Crystal record: W2SeSTe2 (Pm)

W2SeSTe2 was built from WSTe (R3m; itself made from WS2 by substitution) by replacing 50% of the S by Se in an ordered pattern.

Structure relaxed by r2SCAN+rVV10 in our DFT code. Also run on that structure: the hybrid HSE06 (our DFT code). Relaxed separately: rVV10 (our DFT code).

Computing times, on virtual CPUs of a shared AMD EPYC server
Method | k-points | One run
r2SCAN+rVV10 (our DFT code) | 7×4×2 | 2.6 min on 1 CPU
r2SCAN+rVV10 (VASP) | 7×4×2 | not given
rVV10 (our DFT code) | 7×4×2 | 91 s on 1 CPU
GLLB-SC (GPAW) | 7×4×2 | not given
HSE06 (our DFT code) | 4×2×1 | 88 s on 1 CPU
HISS (our DFT code) | 4×2×1 | 1.9 min on 1 CPU
One run is the wall time to compute the 12-atom cell from scratch, at fixed geometry with those k-points, plus any analysis of its bands, orbitals and charges, which differs between methods.

Spin-orbit coupling is left out of the properties listed below, though the crystal holds Te and W. The formation energy's elemental references include the S8 molecule.

The crystal is monoclinic (Pm). Its primitive cell in fractional coordinates:
a, b, c = 3.383, 5.857, 13.748 Å; α, β, γ = 97.72°, 90°, 90°
Se 0 0.7076 0.1428
Se 0 0.1278 0.3593
S 0.5 0.2034 0.1309
S 0.5 0.6292 0.3712
Te 0.5 0.1255 0.884
Te 0 0.6275 0.8878
Te 0 0.2073 0.6142
Te 0.5 0.7079 0.6182
W 0.5 0.9923 0.478
W 0 0.5025 0.4788
W 0 0.0078 0.0234
W 0.5 0.4985 0.0237

Band gap (eV): r2SCAN+rVV10 gives 0.58, HSE06 gives 0.92, rVV10 gives 0.41
Formation energy (eV/atom): r2SCAN+rVV10 gives −0.384, rVV10 gives −0.272
Volume per atom (Å³): r2SCAN+rVV10 gives 22.50, rVV10 gives 23.23
Bulk modulus (GPa): rVV10 gives 47
Harmonic-mean hole mass (m_e): r2SCAN+rVV10 gives 0.85, rVV10 gives 0.80

In r2SCAN+rVV10 the gap is indirect; the conduction edge is mainly W d.

At 0 K, r2SCAN+rVV10 finds no imaginary vibration at the zone centre.